Relaxed structures: Zr2AuAg

One point defect at a time was put into Zr2AuAg: Zr-on-Ag antisite; Zr-on-Au antisite; C interstitial. The perfect cell has 32 atoms. Its lattice was held, and the atoms relaxed.

A neutral Zr-on-Ag antisite in Zr2AuAg (P4mm), 32-atom cell, relaxed in r2SCAN (doubtful: the result may have an error that comes from the set-up or the analysis):
{"group": "I4mm", "cell": {"a": 9.932, "c": 12.936}, "sites": [["Ag", "2a", 0, 0, 0.7687], ["Ag", "4b", 0, 0.5, 0.2685], ["Ag", "8c", 0.2497, 0.2497, 0.2645], ["Au", "8d", 0, 0.2485, 0.8875], ["Au", "8d", 0, 0.249, 0.3841], ["Zr", "2a", 0, 0, 0.0048], ["Zr", "2a", 0, 0, 0.2557], ["Zr", "2a", 0, 0, 0.5039], ["Zr", "4b", 0, 0.5, 0.4998], ["Zr", "8c", 0.2467, 0.2467, 0.4975], ["Zr", "8d", 0, 0.249, 0.6476], ["Zr", "8d", 0, 0.2584, 0.1452]]}

A neutral Zr-on-Ag antisite in Zr2AuAg (P4mm), 32-atom cell, relaxed in PBEsol (doubtful: the result may have an error that comes from the set-up or the analysis):
{"group": "I4mm", "cell": {"a": 9.833, "c": 12.799}, "sites": [["Ag", "2a", 0, 0, 0.7686], ["Ag", "4b", 0, 0.5, 0.2676], ["Ag", "8c", 0.2494, 0.2494, 0.2644], ["Au", "8d", 0, 0.249, 0.8867], ["Au", "8d", 0, 0.2508, 0.3848], ["Zr", "2a", 0, 0, 0.0041], ["Zr", "2a", 0, 0, 0.2583], ["Zr", "2a", 0, 0, 0.5034], ["Zr", "4b", 0, 0.5, 0.0009], ["Zr", "8c", 0.2473, 0.2473, 0.498], ["Zr", "8d", 0, 0.249, 0.6475], ["Zr", "8d", 0, 0.2561, 0.1446]]}

A neutral Zr-on-Au antisite in Zr2AuAg (P4mm), 32-atom cell, relaxed in r2SCAN (doubtful: the result may have an error that comes from the set-up or the analysis):
{"group": "I4mm", "cell": {"a": 9.932, "c": 12.936}, "sites": [["Ag", "8d", 0, 0.2483, 0.7641], ["Ag", "8d", 0, 0.2517, 0.2662], ["Au", "2a", 0, 0, 0.882], ["Au", "4b", 0, 0.5, 0.3824], ["Au", "8c", 0.2471, 0.2471, 0.3866], ["Zr", "2a", 0, 0, 0.1418], ["Zr", "2a", 0, 0, 0.3928], ["Zr", "2a", 0, 0, 0.6405], ["Zr", "4b", 0, 0.5, 0.1463], ["Zr", "8c", 0.2455, 0.2455, 0.1488], ["Zr", "8d", 0, 0.249, 0.9971], ["Zr", "8d", 0, 0.2588, 0.5025]]}

A neutral Zr-on-Au antisite in Zr2AuAg (P4mm), 32-atom cell, relaxed in PBEsol (doubtful: the result may have an error that comes from the set-up or the analysis):
{"group": "I4mm", "cell": {"a": 9.833, "c": 12.799}, "sites": [["Ag", "8d", 0, 0.249, 0.7643], ["Ag", "8d", 0, 0.2533, 0.2656], ["Au", "2a", 0, 0, 0.8817], ["Au", "4b", 0, 0.5, 0.3832], ["Au", "8c", 0.2471, 0.2471, 0.3866], ["Zr", "2a", 0, 0, 0.1428], ["Zr", "2a", 0, 0, 0.3903], ["Zr", "2a", 0, 0, 0.6408], ["Zr", "4b", 0, 0.5, 0.1452], ["Zr", "8c", 0.2461, 0.2461, 0.1485], ["Zr", "8d", 0, 0.2489, 0.9976], ["Zr", "8d", 0, 0.2569, 0.5031]]}

A neutral C interstitial in Zr2AuAg (P4mm), 32-atom cell, relaxed in r2SCAN:
{"group": "I4mm", "cell": {"a": 9.932, "c": 12.936}, "sites": [["Ag", "8d", 0, 0.257, 0.2672], ["Ag", "8d", 0, 0.2577, 0.7644], ["Au", "2a", 0, 0, 0.392], ["Au", "2a", 0, 0, 0.8489], ["Au", "4b", 0, 0.5, 0.388], ["Au", "8c", 0.2491, 0.2491, 0.8857], ["C", "2a", 0, 0, 0.0112], ["Zr", "2a", 0, 0, 0.1694], ["Zr", "2a", 0, 0, 0.6381], ["Zr", "4b", 0, 0.5, 0.1425], ["Zr", "8c", 0.2465, 0.2465, 0.649], ["Zr", "8d", 0, 0.2397, 0.9994], ["Zr", "8d", 0, 0.253, 0.4975]]}

A neutral C interstitial in Zr2AuAg (P4mm), 32-atom cell, relaxed in PBEsol:
{"group": "I4mm", "cell": {"a": 9.833, "c": 12.799}, "sites": [["Ag", "8d", 0, 0.2575, 0.7641], ["Ag", "8d", 0, 0.2577, 0.2671], ["Au", "2a", 0, 0, 0.3921], ["Au", "2a", 0, 0, 0.8497], ["Au", "4b", 0, 0.5, 0.388], ["Au", "8c", 0.2493, 0.2493, 0.8855], ["C", "2a", 0, 0, 0.0116], ["Zr", "2a", 0, 0, 0.1707], ["Zr", "2a", 0, 0, 0.6381], ["Zr", "4b", 0, 0.5, 0.1421], ["Zr", "8c", 0.2468, 0.2468, 0.6484], ["Zr", "8d", 0, 0.2395, 0.9996], ["Zr", "8d", 0, 0.2528, 0.498]]}
